Relaxed structures from a DFT study of interstitial N in SiC (F-43m)

They can include metastable forms and reference structures, such as a clean host or a free molecule. Learned potentials proposed many of the starting structures, and made any amorphous part.

A periodic cell (C36NSi36, charge -2, net moment 1 μB), relaxed in DD-RSH-CAM:
73
Lattice="0 -4.3567 8.7134 8.7134 0 4.3567 -4.3567 8.7134 0" pbc="T T T"
C 1.087 1.088 1.089
C -1.086 3.267 1.087
Si 2.168 -0.004 2.187
Si 0.001 2.181 2.18
Si -2.181 4.353 2.181
Si 2.18 4.361 2.186
Si -0.004 6.544 2.157
C -1.096 1.091 3.192
C 3.285 1.084 3.24
C -1.086 5.467 3.239
C 1.081 -1.086 3.278
C 1.093 3.273 3.276
C 3.249 5.45 3.291
C 1.087 7.62 3.264
Si 2.234 2.177 4.344
Si 0.004 4.409 4.348
Si 4.376 4.361 4.345
Si 4.353 -0.003 4.353
Si 6.529 2.183 4.352
Si -2.185 6.537 4.35
Si 2.179 6.538 4.37
Si 4.355 8.703 4.373
Si -0.034 0.022 4.468
Si -2.147 2.155 4.471
C 3.286 -1.115 5.444
C 1.277 1.086 5.428
C 5.438 1.08 5.443
C 3.293 3.278 5.432
C -1.079 3.455 5.443
C -3.269 5.444 5.445
C 5.448 5.452 5.442
N -1.088 1.08 5.453
C 1.108 5.46 5.451
C 3.267 7.613 5.455
Si -0.021 2.152 6.414
Si -0.009 -2.224 6.541
Si 2.22 -0.002 6.526
Si 6.53 -0.005 6.538
Si 4.369 2.184 6.543
Si 2.184 4.339 6.521
Si -2.172 4.4 6.538
Si 0.011 6.53 6.543
Si 4.363 6.534 6.548
C 1.09 -1.094 7.612
C 5.443 -1.094 7.641
C 3.269 1.088 7.62
C -3.271 3.274 7.617
C 1.082 3.261 7.6
C 5.457 3.262 7.634
C 3.268 5.419 7.6
C -1.091 5.467 7.644
C -1.089 1.089 7.7
Si 2.17 -2.177 8.721
Si 6.534 -2.237 8.704
Si 0.005 -0.001 8.711
Si 4.316 0.004 8.721
Si -2.183 2.181 8.714
Si 2.172 2.188 8.694
Si -0.002 4.343 8.696
Si 4.364 4.351 8.706
C 5.422 -3.29 9.793
C 7.612 -1.285 9.804
C 3.248 -1.101 9.808
C 1.1 1.092 9.799
C 5.261 1.093 9.814
C -1.097 3.279 9.793
C 3.247 3.289 9.801
Si 6.561 0.023 10.782
Si 4.366 -2.176 10.882
Si 4.307 2.186 10.898
Si 2.167 4.364 10.889
C 7.619 -3.293 12.007
C 5.452 -1.089 11.966

A periodic cell (C36NSi36, charge +1), relaxed in HSE06:
73
Lattice="0 -4.3567 8.7134 8.7134 0 4.3567 -4.3567 8.7134 0" pbc="T T T"
C -1.128 3.269 1.128
C 1.068 1.016 1.169
Si 2.18 -0.041 2.213
Si -0.016 2.178 2.192
Si -2.216 4.364 2.192
Si 2.182 4.388 2.187
Si -0.001 6.588 2.204
C -1.114 1.091 3.248
C 3.279 1.099 3.241
C 1.079 3.295 3.23
C -1.089 5.447 3.244
C 1.08 -1.113 3.272
C 3.275 5.456 3.266
C 1.12 7.66 3.257
Si -0.019 0.009 4.308
Si 4.39 0.022 4.309
Si 2.184 2.225 4.289
Si 6.549 2.199 4.339
Si -0.011 4.364 4.339
Si 4.365 4.364 4.345
Si -2.177 6.515 4.322
Si 2.179 6.545 4.347
C 1.074 1.161 5.336
C 3.298 -1.083 5.359
C 5.453 1.098 5.414
C -1.101 3.267 5.428
C 3.263 3.275 5.415
C -3.267 5.372 5.353
C 1.07 5.455 5.426
C 5.443 5.452 5.434
C 3.259 7.631 5.431
Si -0.052 -2.267 6.3
Si 2.222 0.097 6.292
Si 4.329 -2.164 6.511
Si 6.521 0.006 6.511
Si 0.004 2.186 6.505
Si 4.342 2.17 6.496
Si -2.196 4.348 6.517
Si 2.167 4.361 6.503
Si 4.346 6.538 6.518
N 1.084 -1.08 6.913
C 5.419 -1.087 7.587
C -1.069 1.082 7.615
C 3.211 1.054 7.582
C 5.419 3.236 7.593
C -3.273 3.265 7.612
C 1.078 3.276 7.595
C 3.252 5.439 7.589
C -1.124 5.46 7.621
C 1.08 -1.09 8.234
Si 4.338 4.316 8.649
Si 6.502 -2.183 8.654
Si 4.344 -0.008 8.685
Si -2.183 2.188 8.703
Si 2.159 2.192 8.685
Si 6.52 2.176 8.696
Si -4.35 4.351 8.707
Si -0.002 4.353 8.698
Si 2.257 -2.318 8.919
Si -0.09 0.146 8.914
C 7.58 -1.092 9.722
C 5.448 -3.265 9.778
C 3.298 -1.072 9.839
C 5.438 1.085 9.782
C -1.093 3.273 9.795
C 3.267 3.259 9.771
C 1.104 1.175 9.864
Si 4.392 -2.175 10.895
Si 6.543 -0.008 10.869
Si 4.355 2.177 10.875
Si 2.199 4.366 10.859
C 7.678 -3.226 11.949
C 5.466 -1.081 11.97

A periodic cell (C36NSi36, charge +1), relaxed in DD-RSH-CAM:
73
Lattice="0 -4.3567 8.7134 8.7134 0 4.3567 -4.3567 8.7134 0" pbc="T T T"
Si 0.014 -0.002 0.014
C 1.118 1.074 1.079
C -1.054 3.27 1.096
Si 0.06 2.179 2.149
Si 2.215 0.005 2.178
Si -2.144 4.35 2.193
Si 2.182 4.363 2.206
Si 0.022 6.546 2.186
C -1.003 1.082 3.205
C 1.132 -1.094 3.263
C 3.294 1.112 3.267
C 1.11 3.271 3.273
C -1.058 5.446 3.271
C 1.099 7.64 3.28
C 3.211 5.441 3.356
Si 0.047 -0.009 4.334
Si -1.946 2.227 4.28
Si 4.368 0.016 4.359
Si 2.204 2.19 4.358
Si 6.565 2.196 4.358
Si 0.054 4.39 4.363
Si 4.381 4.377 4.376
Si -2.147 6.529 4.356
Si 2.16 6.559 4.408
C 3.281 -1.085 5.444
C 1.091 1.098 5.422
C 5.464 1.107 5.438
C -1.006 3.303 5.449
C -3.225 5.425 5.447
C 3.296 3.28 5.452
C 5.475 5.44 5.466
C 1.105 5.465 5.477
C 3.282 7.629 5.462
Si 0.055 -2.214 6.542
Si 4.362 -2.176 6.54
Si 2.151 -0.003 6.49
Si 6.553 0.023 6.531
Si 0.054 2.195 6.546
Si 4.371 2.177 6.53
Si -2.153 4.338 6.527
Si 2.209 4.375 6.546
Si 4.384 6.54 6.546
C 3.194 1.112 7.547
C 1.114 -1.098 7.628
C 5.449 -1.056 7.638
C -3.258 3.238 7.619
C 1.113 3.294 7.628
C -1.077 5.439 7.623
C 3.296 5.456 7.636
C -0.98 1.101 7.693
C 5.479 3.218 7.67
Si 4.155 -0.075 8.571
Si 2.18 -2.21 8.704
Si 6.555 -2.16 8.729
Si -2.146 2.167 8.729
Si 2.169 2.198 8.709
Si 0.017 4.371 8.715
Si 4.382 4.357 8.732
Si 0.07 0 8.756
C 5.449 -3.237 9.803
C 3.231 -1.115 9.814
C 7.712 -1.127 9.805
C 1.133 1.101 9.829
C 4.836 1.1 9.799
N 6.156 1.089 9.819
C -1.062 3.274 9.801
C 3.226 3.318 9.802
Si 4.379 -2.151 10.885
Si 2.159 4.4 10.904
Si 6.778 -0.046 10.983
Si 4.158 2.274 11.032
C 5.486 -1.029 11.95
C 7.644 -3.266 11.987

A periodic cell (C36NSi36, charge +1), relaxed in DD-RSH-CAM:
73
Lattice="0 -4.3567 8.7134 8.7134 0 4.3567 -4.3567 8.7134 0" pbc="T T T"
C -1.135 3.266 1.134
C 1.07 1.023 1.163
Si 2.181 -0.037 2.21
Si -0.017 2.178 2.193
Si -2.22 4.364 2.194
Si 2.183 4.386 2.189
Si 0 6.584 2.2
C -1.114 1.091 3.248
C 3.279 1.099 3.242
C 1.079 3.293 3.232
C -1.09 5.447 3.244
C 1.08 -1.11 3.269
C 3.275 5.456 3.265
C 1.121 7.658 3.254
Si -0.019 0.01 4.308
Si 4.392 0.021 4.307
Si 2.184 2.222 4.292
Si 6.547 2.198 4.34
Si -0.011 4.364 4.34
Si 4.364 4.363 4.345
Si -2.177 6.517 4.32
Si 2.18 6.545 4.347
C 1.076 1.155 5.341
C 3.303 -1.085 5.354
C 5.452 1.097 5.414
C -1.101 3.267 5.429
C 3.263 3.274 5.415
C -3.269 5.38 5.357
C 1.072 5.454 5.426
C 5.441 5.453 5.435
C 3.26 7.633 5.43
Si -0.056 -2.256 6.301
Si 2.226 0.085 6.293
Si 4.331 -2.164 6.51
Si 6.521 0.006 6.51
Si 0.005 2.184 6.507
Si 4.342 2.17 6.497
Si -2.197 4.352 6.517
Si 2.168 4.36 6.504
Si 4.345 6.539 6.518
N 1.087 -1.083 6.913
C 5.419 -1.087 7.586
C -1.071 1.081 7.616
C 3.212 1.05 7.582
C 5.415 3.238 7.597
C -3.272 3.267 7.611
C 1.078 3.274 7.596
C 3.252 5.44 7.589
C -1.122 5.462 7.621
C 1.079 -1.09 8.23
Si 6.5 -2.182 8.653
Si 4.346 -0.008 8.687
Si -2.185 2.188 8.704
Si 2.158 2.188 8.684
Si 6.519 2.177 8.696
Si 4.337 4.32 8.653
Si -4.349 4.355 8.705
Si -0.001 4.352 8.698
Si 2.267 -2.307 8.919
Si -0.101 0.136 8.913
C 7.575 -1.089 9.718
C 5.447 -3.266 9.777
C 3.305 -1.07 9.845
C 5.438 1.086 9.783
C -1.092 3.272 9.794
C 3.266 3.258 9.77
C 1.102 1.166 9.859
Si 4.395 -2.175 10.897
Si 6.541 -0.008 10.87
Si 4.356 2.178 10.875
Si 2.198 4.366 10.857
C 7.676 -3.223 11.949
C 5.466 -1.081 11.972
